Crystal record: CoNiAsP (P-3m1)

CoNiAsP was built from CoNiAs2 (P-3m1; itself made from NiAs by substitution) by making a 2 + 2 superlattice of As and P (0001) planes.

PBE: plane-wave DFT, gave the structure
SevenNet-0: machine-learned potential, relaxed for itself
r2SCAN: meta-GGA DFT, relaxed for itself

Computing times, on virtual CPUs of a shared Intel Xeon (Granite Rapids) server
Method | k-points | One run
PBE | 11×11×4 | 57 s on 1 CPU
r2SCAN | 11×11×4 | 99 s on 2 CPUs
SevenNet-0 | n/a | under 1 s on 1 CPU
One run is the wall time to compute the 8-atom cell from scratch, at fixed geometry with those k-points, plus any analysis of its bands, orbitals and charges, which differs between methods.

A machine-learned potential finds that this structure, once disturbed, distorts and gains at least 28 meV per atom. The density of states is a broadened average over interpolated bands, and can be 20% or more from the value at the Fermi level itself. The properties listed below are for a state with no moment on Co or Ni. The formation energy's elemental references include orthorhombic P.

Trigonal, P-3m1 (No. 164), with a = 3.479 Å, c = 10.083 Å
Co 2c (0, 0, 0.2369)
Ni 1a (0, 0, 0), 1b (0, 0, 1/2)
P 2d (2/3, 1/3, 0.1283)
As 2d (1/3, 2/3, 0.3674)

At 0 K, PBE finds no imaginary vibration at the zone centre, though SevenNet-0 finds a vibration that is very soft or unstable.

Property | PBE | SevenNet-0 | r2SCAN
Formation energy (eV/atom) | −0.346 | −0.423 | n/a
Volume per atom (Å³) | 13.21 | 13.10 | 12.91
Bulk modulus (GPa) | n/a | 167 | n/a
Density of states within 0.4 eV of E_F (states/eV per atom) | 0.60 | n/a | 0.52

It has no band gap in PBE, and the states at the Fermi level are mainly Co d and Ni d.